Relaxed structures: Ti3S

In Ti3S, every Ti atom was replaced by Sn or Hf. Each began in the structure of Ti3S, and the atoms and the lattice relaxed within its symmetry.

Ti3S (R-3c), relaxed in MS1 (VASP):
{"group": "R-3c", "cell": {"a": 5.448, "c": 16.001}, "sites": [["S", "6b", 0, 0, 0], ["Ti", "18e", 0, 0.307, 0.75]]}

Ti3S (R-3c), relaxed in HSE12s+SOC (our DFT code):
{"group": "R-3c", "cell": {"a": 5.37, "c": 15.993}, "sites": [["S", "6b", 0, 0, 0], ["Ti", "18e", 0, 0.3137, 0.25]]}

Ti3S (R-3c), relaxed in rev-vdW-DF2 (CP2K):
{"group": "R-3c", "cell": {"a": 5.444, "c": 15.839}, "sites": [["S", "6b", 0, 0, 0], ["Ti", "18e", 0, 0.3055, 0.75]]}

Sn3S (R-3c), unstable to distortion according to a learned potential, relaxed in r2SCAN (our DFT code):
{"group": "R-3c", "cell": {"a": 6.945, "c": 14.996}, "sites": [["S", "6b", 0, 0, 0], ["Sn", "18e", 0, 0.2704, 0.75]]}

Sn3S (R-3c), unstable to distortion according to a learned potential, relaxed in PBEsol (our DFT code):
{"group": "R-3c", "cell": {"a": 6.9, "c": 14.7}, "sites": [["S", "6b", 0, 0, 0], ["Sn", "18e", 0, 0.2728, 0.75]]}

Sn3S (R-3c), unstable to distortion according to a learned potential, relaxed in MS1 (VASP):
{"group": "R-3c", "cell": {"a": 6.947, "c": 14.749}, "sites": [["S", "6b", 0, 0, 0], ["Sn", "18e", 0, 0.2681, 0.75]]}

Sn3S (R-3c), unstable to distortion according to a learned potential, relaxed in HSE06 (our DFT code):
{"group": "R-3c", "cell": {"a": 6.942, "c": 14.922}, "sites": [["S", "6b", 0, 0, 0], ["Sn", "18e", 0, 0.2729, 0.75]]}

Sn3S (R-3c), unstable to distortion according to a learned potential, relaxed in HSE12s+SOC (our DFT code):
{"group": "R-3c", "cell": {"a": 6.93, "c": 14.938}, "sites": [["S", "6b", 0, 0, 0], ["Sn", "18e", 0, 0.2727, 0.75]]}

Hf3S (R-3c), relaxed in r2SCAN (our DFT code):
{"group": "R-3c", "cell": {"a": 5.84, "c": 16.79}, "sites": [["Hf", "18e", 0, 0.3146, 0.25], ["S", "6b", 0, 0, 0]]}

Hf3S (R-3c), relaxed in PBEsol (our DFT code):
{"group": "R-3c", "cell": {"a": 5.778, "c": 16.718}, "sites": [["Hf", "18e", 0, 0.3136, 0.25], ["S", "6b", 0, 0, 0]]}

Hf3S (R-3c), relaxed in MS1 (VASP):
{"group": "R-3c", "cell": {"a": 5.792, "c": 16.791}, "sites": [["Hf", "18e", 0, 0.3134, 0.25], ["S", "6b", 0, 0, 0]]}

Hf3S (R-3c), relaxed in HSE06 (our DFT code):
{"group": "R-3c", "cell": {"a": 5.829, "c": 16.924}, "sites": [["Hf", "18e", 0, 0.3186, 0.25], ["S", "6b", 0, 0, 0]]}

Hf3S (R-3c), relaxed in HSE12s+SOC (our DFT code):
{"group": "R-3c", "cell": {"a": 5.842, "c": 16.861}, "sites": [["Hf", "18e", 0, 0.3192, 0.25], ["S", "6b", 0, 0, 0]]}

Hf3S (R-3c), relaxed in rev-vdW-DF2 (CP2K):
{"group": "R-3c", "cell": {"a": 5.845, "c": 16.699}, "sites": [["Hf", "18e", 0, 0.3131, 0.25], ["S", "6b", 0, 0, 0]]}

Hf3S (R-3c), held on the lattice of Ti3S, relaxed in r2SCAN (our DFT code):
{"group": "R-3c", "cell": {"a": 5.434, "c": 15.989}, "sites": [["Hf", "18e", 0, 0.3088, 0.25], ["S", "6b", 0, 0, 0]]}

Hf3S (R-3c), held on the lattice of Ti3S, relaxed in PBEsol (our DFT code):
{"group": "R-3c", "cell": {"a": 5.382, "c": 15.854}, "sites": [["Hf", "18e", 0, 0.3074, 0.75], ["S", "6b", 0, 0, 0]]}

Hf3S (R-3c), held on the lattice of Ti3S, relaxed in MS1 (VASP):
{"group": "R-3c", "cell": {"a": 5.448, "c": 16.001}, "sites": [["Hf", "18e", 0, 0.3084, 0.25], ["S", "6b", 0, 0, 0]]}

Hf3S (R-3c), held on the lattice of Ti3S, relaxed in HSE06 (our DFT code):
{"group": "R-3c", "cell": {"a": 5.376, "c": 16.041}, "sites": [["Hf", "18e", 0, 0.3107, 0.75], ["S", "6b", 0, 0, 0]]}

Hf3S (R-3c), held on the lattice of Ti3S, relaxed in HSE12s+SOC (our DFT code):
{"group": "R-3c", "cell": {"a": 5.37, "c": 15.996}, "sites": [["Hf", "18e", 0, 0.3113, 0.25], ["S", "6b", 0, 0, 0]]}
